Relaxed structures: Lu5Ir2

Films of Lu5Ir2 were cut with (001) or (110) faces. Each has the bulk's composition, and bare surfaces. The in-plane lattice was held at the bulk's, and all atoms relaxed.

Lu5Ir2 (C2/c), relaxed in r2SCAN+SOC:
{"group": "C2/c", "cell": {"a": 15.085, "b": 6.362, "c": 7.06, "beta": 96.94}, "sites": [["Ir", "8f", 0.1087, 0.2199, 0.5715], ["Lu", "4e", 0, 0.0706, 0.25], ["Lu", "8f", 0.0904, 0.3762, 0.9208], ["Lu", "8f", 0.2214, 0.064, 0.3189]]}

The (110) surface of Lu5Ir2 (C2/c), 11.6 Å film, relaxed in r2SCAN:
28
Lattice="7.0613 0.0028 0 -0.9247 8.1536 0 0 0 24.215" pbc="T T F"
Lu 6.326 2.847 6.74
Lu 1.93 5.403 7.48
Lu 4.084 0.617 7.702
Ir 3.91 3.534 7.651
Lu 5.268 5.946 8.137
Ir 6.607 0.685 8.522
Lu 1.684 2.445 8.908
Ir 0.273 4.784 9.556
Lu 5.283 2.822 9.837
Lu 0.736 7.542 9.955
Lu 2.745 4.784 10.816
Lu 4.311 7.838 10.862
Ir 3.144 1.528 11.156
Lu 0.688 2.058 12.109
Lu 6.376 5.386 12.106
Ir 3.921 5.916 13.059
Lu 4.319 2.66 13.399
Lu 1.828 7.76 13.353
Lu 5.403 8.056 14.26
Lu 1.781 4.622 14.378
Ir -0.27 2.658 14.659
Lu 5.38 4.999 15.307
Ir 0.458 6.759 15.693
Lu 1.796 1.498 16.078
Lu 2.98 6.827 16.513
Ir 3.154 3.91 16.564
Lu 5.134 2.041 16.735
Lu 0.738 4.597 17.475

The (110) surface of Lu5Ir2 (C2/c), 11.6 Å film, relaxed in PBEsol:
28
Lattice="7.0115 -0.001 0 -0.9225 8.079 0 0 0 24.215" pbc="T T F"
Lu 6.284 2.832 6.807
Lu 1.895 5.37 7.516
Ir 3.871 3.512 7.706
Lu 4.043 0.613 7.781
Lu 5.217 5.895 8.188
Ir 6.561 0.672 8.57
Lu 1.666 2.428 8.938
Ir 0.266 4.736 9.588
Lu 5.252 2.802 9.875
Lu 0.731 7.468 9.988
Lu 2.741 4.743 10.818
Lu 4.297 7.758 10.891
Ir 3.126 1.505 11.15
Lu 0.677 2.05 12.094
Lu 6.333 5.322 12.121
Ir 3.885 5.866 13.065
Lu 1.791 7.693 13.324
Lu 4.27 2.629 13.397
Lu 5.357 7.983 14.227
Lu 1.758 4.57 14.34
Ir -0.267 2.637 14.627
Lu 5.345 4.944 15.277
Ir 0.45 6.7 15.645
Lu 1.793 1.477 16.027
Lu 2.967 6.759 16.434
Ir 3.14 3.859 16.509
Lu 5.115 2.002 16.699
Lu 0.727 4.54 17.408

The (110) surface of Lu5Ir2 (C2/c), 11.6 Å film, relaxed in r2SCAN+SOC:
28
Lattice="7.0614 0.0063 0 -0.9206 8.1348 0 0 0 24.215" pbc="T T F"
Lu 6.333 2.845 6.755
Lu 1.93 5.393 7.494
Lu 4.086 0.619 7.717
Ir 3.91 3.527 7.655
Lu 5.277 5.931 8.144
Ir 6.612 0.678 8.531
Lu 1.687 2.435 8.911
Ir 0.276 4.762 9.573
Lu 5.287 2.814 9.839
Lu 0.736 7.519 9.967
Lu 2.754 4.759 10.815
Lu 4.313 7.814 10.866
Ir 3.149 1.526 11.157
Lu 0.688 2.059 12.094
Lu 6.38 5.372 12.121
Ir 3.919 5.904 13.058
Lu 1.834 7.752 13.349
Lu 4.314 2.671 13.4
Lu 5.411 8.047 14.248
Lu 1.781 4.617 14.376
Ir -0.269 2.663 14.642
Lu 5.381 4.996 15.304
Ir 0.456 6.753 15.684
Lu 1.791 1.5 16.071
Lu 2.982 6.812 16.498
Ir 3.158 3.903 16.56
Lu 5.138 2.038 16.721
Lu 0.735 4.586 17.46
